As3Al5N7P (P3m1)

This crystal was derived from In3Al5N7P (P3m1; itself made from AlN by substitution) by replacing In by As.

We optimised the atoms and lattice with plane-wave r2SCAN in VASP, keeping the symmetry. For comparison we relaxed it with PBEsol (VASP) and the machine-learned potential PET-OMAD-S.

Computing times, on virtual CPUs of a shared AMD EPYC server
Method | k-points | One run
r2SCAN (VASP) | 12×12×2 | 4.2 min on 4 CPUs
PBEsol (VASP) | 12×12×2 | 4 min on 2 CPUs
HSE06 (VASP) | 12×12×2 | 62 min on 16 CPUs
PET-OMAD-S | n/a | under 1 s on 1 CPU
One run is the wall time to compute the 16-atom cell from scratch, at fixed geometry with those k-points, plus any analysis of its bands, orbitals and charges, which differs between methods. HSE06 (VASP) takes its exact exchange from every second k-point along each axis.

An atom moved by 1.0 Å as the cell relaxed, so its bonds may not be those that it was built with. A machine-learned potential finds that this structure, once disturbed, distorts and gains at least 9 meV per atom. The formation energy's elemental references include orthorhombic P.

Trigonal, P3m1 (No. 156), with a = 3.175 Å, c = 26.301 Å
N 1b (1/3, 2/3, 0.2104), 1a (0, 0, 0.1227), 1b (1/3, 2/3, 0.4701), 1a (0, 0, 0.3824), 1b (1/3, 2/3, 0.7316), 1a (0, 0, 0.6484), 1a (0, 0, 0.8136)
Al 1b (1/3, 2/3, 0.1301), 1b (1/3, 2/3, 0.3898), 1b (1/3, 2/3, 0.6535), 1a (0, 0, 0.7332), 1b (1/3, 2/3, 0.8130)
P 1b (1/3, 2/3, 0.9303)
As 1a (0, 0, 0.2445), 1a (0, 0, 0.5041), 1a (0, 0, 0.9823)

Method | Formation energy (eV/atom) | Volume per atom (Å³)
r2SCAN | −0.647 | 14.35
PBEsol | −0.566 | 13.87
PET-OMAD-S | −0.543 | 14.23

It has no band gap in r2SCAN. It has none in HSE06 either.

At 0 K, PET-OMAD-S finds a vibration that is very soft or unstable.